Relaxed structures: NbTaAl6

In NbTaAl6, one Al atom in 24 (site 2 of 3) was replaced by Cu, Ge or Cd. All runs used one cell of 32 atoms, in which the atoms and the lattice relaxed.

Cu substituting for Al (site 2 of 3) in NbTaAl6 (Cmmm), 1 in 24, relaxed in PBEsol (VASP):
32
Lattice="-5.3872 0.001 -5.3863 5.3872 -0.001 -5.3863 0.0016 -8.5752 5.3863" pbc="T T T"
Al -1.346 -2.144 -6.732
Al 1.342 -2.145 -6.731
Al 0.032 -4.369 -5.354
Al -1.271 -6.43 -4.04
Cu 1.348 -6.432 -4.049
Al -4.04 -2.138 -4.04
Al -1.346 -2.144 -4.046
Al 1.347 -2.149 -4.04
Al 4.041 -2.145 -4.035
Nb -2.681 -8.573 -2.682
Al 0.035 -8.491 -2.725
Al 2.661 -4.372 -2.725
Al -2.702 -4.306 -2.702
Nb -0.021 -4.263 -2.671
Nb 5.377 -4.29 -2.682
Nb -2.672 -0.024 -2.671
Al 1.348 -6.432 -1.422
Al -4.039 -6.431 -1.272
Al -1.346 -6.426 -1.345
Al 4.042 -6.438 -1.345
Al -1.346 -2.144 -1.345
Al 1.352 -2.143 -1.345
Ta -0.009 -8.573 -0.011
Al 2.687 -8.558 0.009
Al -2.723 -8.494 0.033
Ta -2.673 -4.264 -0.02
Al 0.009 -4.305 0.009
Ta 2.705 -4.29 -0.011
Ta -0.02 -0.023 -0.02
Al -1.421 -6.432 1.346
Al 1.348 -6.432 1.344
Al 0.011 -8.557 2.684

Ge substituting for Al (site 2 of 3) in NbTaAl6 (Cmmm), 1 in 24, relaxed in PBEsol (VASP):
32
Lattice="-5.4152 -0.0002 -5.4151 5.4152 0.0002 -5.4151 -0.0002 -8.5095 5.4151" pbc="T T T"
Al -0.015 -0.051 -8.108
Al -1.354 -2.127 -6.767
Al 1.366 -2.127 -6.768
Ta 0.014 -8.494 -5.401
Ta 2.693 -4.27 -5.401
Al -0.016 -4.207 -5.431
Al -2.692 -0.048 -5.431
Al 2.716 0.001 -5.424
Al -1.364 -6.382 -4.062
Ge 1.354 -6.382 -4.06
Al -4.061 -2.135 -4.063
Al -1.354 -2.127 -4.051
Al 1.354 -2.12 -4.063
Al 4.061 -2.127 -4.075
Nb 2.693 -8.493 -2.723
Al -2.7 -4.256 -2.699
Nb 0.014 -4.271 -2.723
Al 2.723 -4.204 -2.692
Al -4.062 -6.382 -1.362
Al -1.355 -6.384 -1.352
Al 4.062 -6.38 -1.352
Al -1.354 -2.127 -1.353
Al 1.342 -2.128 -1.353
Al 1.354 -6.382 -1.343
Ta 0.003 -8.507 0.002
Al -0.009 -4.255 -0.008
Ta 2.705 -4.257 0.002
Al -1.344 -6.383 1.353
Al 1.354 -6.382 1.353
Al -0.008 -8.509 2.716
Nb 2.706 -8.507 2.706
Nb 0.001 -4.257 2.706

Cd substituting for Al (site 2 of 3) in NbTaAl6 (Cmmm), 1 in 24, relaxed in PBEsol (VASP):
32
Lattice="-5.4197 -0.0002 -5.4195 5.4197 0.0002 -5.4195 -0.0003 -8.5996 5.4195" pbc="T T T"
Nb -2.707 0 -8.126
Al 0.005 -0.005 -8.135
Al -1.355 -2.15 -6.773
Al 1.361 -2.15 -6.774
Al 0.005 -4.294 -5.415
Al -2.715 -0.005 -5.415
Ta -0.004 0 -5.423
Al 2.703 -0.009 -5.413
Al -1.374 -6.45 -4.066
Cd 1.355 -6.45 -4.062
Al 1.354 -2.153 -4.066
Al -4.064 -2.146 -4.066
Al -1.355 -2.15 -4.06
Al 4.065 -2.15 -4.072
Al -2.716 -4.291 -2.716
Nb -0.025 -4.262 -2.685
Al 2.705 -4.295 -2.715
Nb 5.417 -4.3 -2.707
Nb -2.685 -0.038 -2.685
Al 0.006 -0.009 -2.716
Al 4.065 -6.454 -1.354
Al -4.065 -6.45 -1.371
Al -1.355 -6.445 -1.354
Al -1.355 -2.15 -1.354
Al 1.349 -2.15 -1.354
Al 1.355 -6.45 -1.334
Ta -2.685 -4.261 -0.025
Al 0.006 -4.291 0.006
Ta 2.713 -4.3 -0.003
Ta -0.025 -0.039 -0.025
Al -1.337 -6.449 1.353
Al 1.355 -6.45 1.355
